Relaxed structures: Ga4AlP5

One point defect at a time was put into Ga4AlP5: Ga vacancy (site 1 of 4); Xe interstitial. The perfect cell has 40 atoms. Its lattice was held, and the atoms relaxed.

A neutral Ga vacancy (site 1 of 4) in Ga4AlP5 (R3m), 40-atom cell, spin-polarized, relaxed in r2SCAN (VASP):
{"group": "R3m", "cell": {"a": 7.714, "c": 47.22}, "sites": [["Al", "3a", 0, 0, 0.6002], ["Al", "9b", 0.1669, 0.3339, 0.934], ["Ga", "3a", 0, 0, 0.2003], ["Ga", "3a", 0, 0, 0.4], ["Ga", "3a", 0, 0, 0.7999], ["Ga", "9b", 0, 0.5, 0.2], ["Ga", "9b", 0.0002, 0.5001, 0.8], ["Ga", "9b", 0.1669, 0.3338, 0.7325], ["Ga", "9b", 0.1671, 0.3342, 0.3335], ["P", "3a", 0, 0, 0.1501], ["P", "3a", 0, 0, 0.35], ["P", "3a", 0, 0, 0.55], ["P", "3a", 0, 0, 0.7499], ["P", "3a", 0, 0, 0.9494], ["P", "9b", 0.0005, 0.5003, 0.75], ["P", "9b", 0.0009, 0.5005, 0.5502], ["P", "9b", 0.1667, 0.3334, 0.4833], ["P", "9b", 0.1668, 0.3336, 0.2835], ["P", "9b", 0.1686, 0.3372, 0.683]]}

A neutral Ga vacancy (site 1 of 4) in Ga4AlP5 (R3m), 40-atom cell, spin-polarized, relaxed in PBEsol (VASP):
{"group": "R3m", "cell": {"a": 7.698, "c": 47.134}, "sites": [["Al", "3a", 0, 0, 0.6003], ["Al", "9b", 0.0075, 0.5038, 0.6015], ["Ga", "3a", 0, 0, 0.2011], ["Ga", "3a", 0, 0, 0.3997], ["Ga", "3a", 0, 0, 0.7991], ["Ga", "9b", 0.0009, 0.5004, 0.7999], ["Ga", "9b", 0.167, 0.334, 0.5333], ["Ga", "9b", 0.1678, 0.3356, 0.7317], ["Ga", "9b", 0.1684, 0.3367, 0.3336], ["P", "3a", 0, 0, 0.1505], ["P", "3a", 0, 0, 0.3498], ["P", "3a", 0, 0, 0.5498], ["P", "3a", 0, 0, 0.7488], ["P", "3a", 0, 0, 0.9543], ["P", "9b", 0.0004, 0.5002, 0.9501], ["P", "9b", 0.001, 0.5005, 0.7497], ["P", "9b", 0.0025, 0.5012, 0.5506], ["P", "9b", 0.1671, 0.3342, 0.4831], ["P", "9b", 0.174, 0.348, 0.6819]]}

A neutral Xe interstitial in Ga4AlP5 (R3m), 40-atom cell, relaxed in r2SCAN (VASP):
41
Lattice="-3.857 6.6805 0 -3.857 -6.6805 0 3.857 -2.2268 15.7399" pbc="T T T"
P -1.223 -2.884 1.975
P -0.328 -0.956 2.088
P -3.955 -0.007 2.299
P -1.824 3.173 2.303
Xe -2.909 -5.172 2.817
Al -5.863 -1.283 2.994
Al -3.732 2.201 3.089
Al -2.402 -1.354 3.362
Al -4.107 -3.118 3.963
P -5.822 -1.089 5.436
P -3.953 2.293 5.464
P -1.975 -0.975 5.648
P -3.995 -4.313 5.929
Ga -1.995 -5.524 6.307
Ga -0.041 -2.159 6.276
Ga -2.08 1.215 6.442
Ga -3.886 -2.033 6.564
P -0.027 -2.205 8.617
P -1.974 -5.547 8.666
P -2.024 1.156 8.767
P -3.917 -2.129 8.855
Ga -1.946 -3.303 9.408
Ga -0.061 0.007 9.406
Ga -1.994 3.383 9.494
Ga -3.93 0.082 9.577
P -1.896 -3.33 11.743
P -0.017 -0.043 11.747
P 1.921 -3.34 11.824
P -0.028 -6.659 11.892
Ga 0.041 2.199 12.417
Ga -0.005 -4.435 12.607
Ga -1.946 -1.128 12.575
Ga 1.906 -1.121 12.591
P 0.126 2.108 14.713
P 0.058 -4.469 14.938
P -1.938 -1.196 14.938
P 1.955 -1.175 14.928
Ga -1.817 1.083 15.51
Ga -0.017 4.26 15.594
Ga -1.834 -5.635 15.682
Ga 0.028 -2.25 15.719

A neutral Xe interstitial in Ga4AlP5 (R3m), 40-atom cell, relaxed in PBEsol (VASP):
41
Lattice="-3.8492 6.667 0 -3.8492 -6.667 0 3.8492 -2.2223 15.7114" pbc="T T T"
P -1.226 -2.881 1.96
P -0.337 -0.932 2.069
P -3.953 -0.016 2.289
P -1.795 3.136 2.289
Xe -2.88 -5.164 2.846
Al -5.866 -1.295 2.959
Al -3.724 2.193 3.078
Al -2.382 -1.339 3.36
Al -4.1 -3.079 3.988
P -5.784 -1.11 5.407
P -3.939 2.284 5.452
P -1.955 -0.975 5.648
P -3.969 -4.314 5.943
Ga -1.974 -5.536 6.288
Ga -0.02 -2.16 6.259
Ga -2.072 1.215 6.433
Ga -3.858 -2.031 6.575
P -1.965 -5.544 8.645
P -0.021 -2.204 8.596
P -2.018 1.151 8.754
P -3.907 -2.124 8.86
Ga -1.937 -3.302 9.382
Ga -0.057 0.004 9.382
Ga -1.991 3.371 9.48
Ga -3.92 0.086 9.573
P -1.898 -3.322 11.715
P -0.028 -0.041 11.72
P 1.91 -3.332 11.805
P -0.036 -6.64 11.881
Ga 0.035 2.197 12.39
Ga -0.014 -4.418 12.587
Ga -1.951 -1.125 12.552
Ga 1.889 -1.115 12.563
P 0.105 2.111 14.689
P 0.039 -4.453 14.911
P -1.939 -1.193 14.91
P 1.941 -1.16 14.894
Ga -1.838 1.079 15.475
Ga -0.025 4.27 15.553
Ga -1.854 -5.612 15.653
Ga 0.027 -2.24 15.688
